Relaxed structures: BaCd2N2

In BaCd2N2, every Cd atom was replaced by Mg, Zn or Pb. Each began in the structure of BaCd2N2, and the atoms and the lattice relaxed within its symmetry.

BaCd2N2 (P-3m1), relaxed in HSE06 (our DFT code):
{"group": "P-3m1", "cell": {"a": 3.871, "c": 6.845}, "sites": [["Ba", "1a", 0, 0, 0], ["Cd", "2d", "1/3", "2/3", 0.3653], ["N", "2d", "1/3", "2/3", 0.7366]]}

BaCd2N2 (P-3m1), relaxed in PBEsol (our DFT code):
{"group": "P-3m1", "cell": {"a": 3.847, "c": 6.783}, "sites": [["Ba", "1a", 0, 0, 0], ["Cd", "2d", "1/3", "2/3", 0.3653], ["N", "2d", "1/3", "2/3", 0.7392]]}

BaCd2N2 (P-3m1), relaxed in LDA (Quantum ESPRESSO):
{"group": "P-3m1", "cell": {"a": 3.818, "c": 6.736}, "sites": [["Ba", "1a", 0, 0, 0], ["Cd", "2d", "1/3", "2/3", 0.3654], ["N", "2d", "1/3", "2/3", 0.7375]]}

BaCd2N2 (P-3m1), relaxed in BEEF-vdW (VASP):
{"group": "P-3m1", "cell": {"a": 3.957, "c": 6.948}, "sites": [["Ba", "1a", 0, 0, 0], ["Cd", "2d", "1/3", "2/3", 0.3657], ["N", "2d", "1/3", "2/3", 0.7431]]}

BaCd2N2 (P-3m1), relaxed in SCAN (GPAW):
{"group": "P-3m1", "cell": {"a": 3.89, "c": 6.837}, "sites": [["Ba", "1a", 0, 0, 0], ["Cd", "2d", "1/3", "2/3", 0.3677], ["N", "2d", "1/3", "2/3", 0.7343]]}

BaCd2N2 (P-3m1), relaxed in HISS+SOC (our DFT code):
{"group": "P-3m1", "cell": {"a": 3.847, "c": 6.824}, "sites": [["Ba", "1a", 0, 0, 0], ["Cd", "2d", "1/3", "2/3", 0.3652], ["N", "2d", "1/3", "2/3", 0.7337]]}

BaMg2N2 (P-3m1), relaxed in HSE06 (our DFT code):
{"group": "P-3m1", "cell": {"a": 3.677, "c": 6.663}, "sites": [["Ba", "1a", 0, 0, 0], ["Mg", "2d", "1/3", "2/3", 0.3774], ["N", "2d", "1/3", "2/3", 0.7071]]}

BaMg2N2 (P-3m1), relaxed in r2SCAN (our DFT code):
{"group": "P-3m1", "cell": {"a": 3.679, "c": 6.701}, "sites": [["Ba", "1a", 0, 0, 0], ["Mg", "2d", "1/3", "2/3", 0.3776], ["N", "2d", "1/3", "2/3", 0.7057]]}

BaMg2N2 (P-3m1), relaxed in BEEF-vdW (VASP):
{"group": "P-3m1", "cell": {"a": 3.717, "c": 6.753}, "sites": [["Ba", "1a", 0, 0, 0], ["Mg", "2d", "1/3", "2/3", 0.3765], ["N", "2d", "1/3", "2/3", 0.7065]]}

BaMg2N2 (P-3m1), relaxed in SCAN (GPAW):
{"group": "P-3m1", "cell": {"a": 3.686, "c": 6.709}, "sites": [["Ba", "1a", 0, 0, 0], ["Mg", "2d", "1/3", "2/3", 0.3779], ["N", "2d", "1/3", "2/3", 0.7049]]}

BaMg2N2 (P-3m1), relaxed in HISS+SOC (our DFT code):
{"group": "P-3m1", "cell": {"a": 3.661, "c": 6.644}, "sites": [["Ba", "1a", 0, 0, 0], ["Mg", "2d", "1/3", "2/3", 0.3779], ["N", "2d", "1/3", "2/3", 0.7062]]}

BaZn2N2 (P-3m1), relaxed in HSE06 (our DFT code):
{"group": "P-3m1", "cell": {"a": 3.601, "c": 6.538}, "sites": [["Ba", "1a", 0, 0, 0], ["N", "2d", "1/3", "2/3", 0.7094], ["Zn", "2d", "1/3", "2/3", 0.3791]]}

BaZn2N2 (P-3m1), relaxed in PBEsol (our DFT code):
{"group": "P-3m1", "cell": {"a": 3.564, "c": 6.505}, "sites": [["Ba", "1a", 0, 0, 0], ["N", "2d", "1/3", "2/3", 0.7092], ["Zn", "2d", "1/3", "2/3", 0.3777]]}

BaZn2N2 (P-3m1), relaxed in r2SCAN (our DFT code):
{"group": "P-3m1", "cell": {"a": 3.594, "c": 6.554}, "sites": [["Ba", "1a", 0, 0, 0], ["N", "2d", "1/3", "2/3", 0.7074], ["Zn", "2d", "1/3", "2/3", 0.3796]]}

BaZn2N2 (P-3m1), relaxed in BEEF-vdW (VASP):
{"group": "P-3m1", "cell": {"a": 3.674, "c": 6.592}, "sites": [["Ba", "1a", 0, 0, 0], ["N", "2d", "1/3", "2/3", 0.7118], ["Zn", "2d", "1/3", "2/3", 0.3798]]}

BaZn2N2 (P-3m1), relaxed in SCAN (GPAW):
{"group": "P-3m1", "cell": {"a": 3.599, "c": 6.556}, "sites": [["Ba", "1a", 0, 0, 0], ["N", "2d", "1/3", "2/3", 0.7062], ["Zn", "2d", "1/3", "2/3", 0.3805]]}

BaZn2N2 (P-3m1), relaxed in HISS+SOC (our DFT code):
{"group": "P-3m1", "cell": {"a": 3.574, "c": 6.527}, "sites": [["Ba", "1a", 0, 0, 0], ["N", "2d", "1/3", "2/3", 0.7075], ["Zn", "2d", "1/3", "2/3", 0.3792]]}

BaPb2N2 (P-3m1), relaxed in HSE06 (our DFT code):
{"group": "P-3m1", "cell": {"a": 3.64, "c": 9.817}, "sites": [["Ba", "1a", 0, 0, 0], ["N", "2d", "1/3", "2/3", 0.816], ["Pb", "2d", "1/3", "2/3", 0.3092]]}

BaPb2N2 (P-3m1), relaxed in PBEsol (our DFT code):
{"group": "P-3m1", "cell": {"a": 3.636, "c": 9.387}, "sites": [["Ba", "1a", 0, 0, 0], ["N", "2d", "1/3", "2/3", 0.812], ["Pb", "2d", "1/3", "2/3", 0.3208]]}

BaPb2N2 (P-3m1), relaxed in r2SCAN (our DFT code):
{"group": "P-3m1", "cell": {"a": 3.658, "c": 9.74}, "sites": [["Ba", "1a", 0, 0, 0], ["N", "2d", "1/3", "2/3", 0.8148], ["Pb", "2d", "1/3", "2/3", 0.3126]]}

BaPb2N2 (P-3m1), relaxed in LDA (Quantum ESPRESSO):
{"group": "P-3m1", "cell": {"a": 3.604, "c": 9.257}, "sites": [["Ba", "1a", 0, 0, 0], ["N", "2d", "1/3", "2/3", 0.8085], ["Pb", "2d", "1/3", "2/3", 0.3242]]}

BaPb2N2 (P-3m1), relaxed in BEEF-vdW (VASP):
{"group": "P-3m1", "cell": {"a": 3.732, "c": 9.753}, "sites": [["Ba", "1a", 0, 0, 0], ["N", "2d", "1/3", "2/3", 0.8164], ["Pb", "2d", "1/3", "2/3", 0.3135]]}

BaPb2N2 (P-3m1), relaxed in SCAN (GPAW):
{"group": "P-3m1", "cell": {"a": 3.671, "c": 9.475}, "sites": [["Ba", "1a", 0, 0, 0], ["N", "2d", "1/3", "2/3", 0.8091], ["Pb", "2d", "1/3", "2/3", 0.3214]]}

BaPb2N2 (P-3m1), relaxed in HISS+SOC (our DFT code):
{"group": "P-3m1", "cell": {"a": 3.605, "c": 9.797}, "sites": [["Ba", "1a", 0, 0, 0], ["N", "2d", "1/3", "2/3", 0.8142], ["Pb", "2d", "1/3", "2/3", 0.3098]]}

BaPb2N2 (P-3m1), held on the lattice of BaCd2N2, relaxed in HSE06 (our DFT code):
{"group": "P-3m1", "cell": {"a": 3.872, "c": 6.841}, "sites": [["Ba", "1a", 0, 0, 0], ["N", "2d", "1/3", "2/3", 0.8049], ["Pb", "2d", "1/3", "2/3", 0.3441]]}

BaPb2N2 (P-3m1), held on the lattice of BaCd2N2, relaxed in PBEsol (our DFT code):
{"group": "P-3m1", "cell": {"a": 3.847, "c": 6.783}, "sites": [["Ba", "1a", 0, 0, 0], ["N", "2d", "1/3", "2/3", 0.8079], ["Pb", "2d", "1/3", "2/3", 0.3453]]}

BaPb2N2 (P-3m1), held on the lattice of BaCd2N2, relaxed in r2SCAN (our DFT code):
{"group": "P-3m1", "cell": {"a": 3.884, "c": 6.849}, "sites": [["Ba", "1a", 0, 0, 0], ["N", "2d", "1/3", "2/3", 0.8046], ["Pb", "2d", "1/3", "2/3", 0.3456]]}

BaPb2N2 (P-3m1), held on the lattice of BaCd2N2, relaxed in BEEF-vdW (VASP):
{"group": "P-3m1", "cell": {"a": 3.956, "c": 6.951}, "sites": [["Ba", "1a", 0, 0, 0], ["N", "2d", "1/3", "2/3", 0.8051], ["Pb", "2d", "1/3", "2/3", 0.3455]]}

BaPb2N2 (P-3m1), held on the lattice of BaCd2N2, relaxed in SCAN (GPAW):
{"group": "P-3m1", "cell": {"a": 3.889, "c": 6.839}, "sites": [["Ba", "1a", 0, 0, 0], ["N", "2d", "1/3", "2/3", 0.8021], ["Pb", "2d", "1/3", "2/3", 0.3479]]}

BaPb2N2 (P-3m1), held on the lattice of BaCd2N2, relaxed in HISS+SOC (our DFT code):
{"group": "P-3m1", "cell": {"a": 3.847, "c": 6.824}, "sites": [["Ba", "1a", 0, 0, 0], ["N", "2d", "1/3", "2/3", 0.8042], ["Pb", "2d", "1/3", "2/3", 0.3438]]}
